ZnPd2In (P4/mmm)

ZnPd2In was derived from MgPt2In (Pmm2) by replacing Mg by Zn, then replacing Pt by Pd.

How was it computed?
Structure relaxed by PBEsol in our DFT code. Relaxed separately: the machine-learned potential SevenNet-0, rMS-RPBEl (VASP) and LDA (VASP).

Computing times, on virtual CPUs of a shared AMD EPYC server
Method | k-points | One run
PBEsol (our DFT code) | 12×8×8 | 44 s on 1 CPU
LDA (VASP) | 12×8×8 | not given
rMS-RPBEl (VASP) | 12×8×8 | not given
SevenNet-0 | n/a | under 1 s on 1 CPU
PBEsol+DMFT (w2dynamics) | 16×14×14 | not given
One run is the wall time to compute the 4-atom cell from scratch, at fixed geometry with those k-points, plus any analysis of its bands, orbitals and charges, which differs between methods. DMFT's k-points and times are for primitive cells, which can have fewer atoms, and one run covers its bands and all the iterations of its loop.

The cell's proportions changed by 45% as it relaxed. The Fermi velocity is from interpolated bands, which at times puts it 10 to 20% too low. rMS-RPBEl is a regularised meta-GGA “made simple”, meant for molecules on metals. The density of states is a broadened average over interpolated bands, and can be 20% or more from the value at the Fermi level itself.

Where are the atoms?
The crystal is tetragonal (P4/mmm). Its primitive cell in fractional coordinates:
a, b, c = 3.62, 4.133, 4.133 Å; α, β, γ = 90°, 90°, 90°
Zn 0 0 0.0244
In 0 0.5 0.5244
Pd 0.5 0 0.5244
Pd 0.5 0.5 0.0244

What is known of its stability?
At 0 K, PBEsol finds no imaginary vibration at the zone centre, though SevenNet-0 finds a vibration that is very soft or unstable.

What does the calculation predict?
Property | PBEsol | SevenNet-0 | rMS-RPBEl | LDA
Formation energy (eV/atom) | −0.514 | −0.532 | −0.515 | −0.519
Volume per atom (Å³) | 15.46 | 16.31 | 15.78 | 15.06
Bulk modulus (GPa) | 151 | 123 | n/a | n/a
Density of states at E_F (states/eV per atom) | 0.44 | n/a | 0.44 | 0.42
Shear modulus (GPa) | 43 | 20 | n/a | n/a
Debye temperature from elasticity (K) | 271 | 187 | n/a | n/a
Highest phonon at Γ (cm⁻¹) | 201 | 173 | n/a | n/a
Mean Fermi velocity (10⁵ m/s) | 6.5 | n/a | 6.6 | 6.6

It has no band gap in PBEsol. r2SCAN in our DFT code has no result, as it relaxes the crystal to another structure. The hybrid HSEsol in our DFT code has no result, as it relaxes the crystal to another structure. Dynamical mean-field theory (PBEsol+DMFT in w2dynamics; U = 5.1 eV and J = 0.7 eV on Pd d) describes the paramagnet at 600 K. Such results depend on U and J. The paramagnet is a Fermi liquid. It has a mass enhancement of 1.0 and no large unscreened d moment.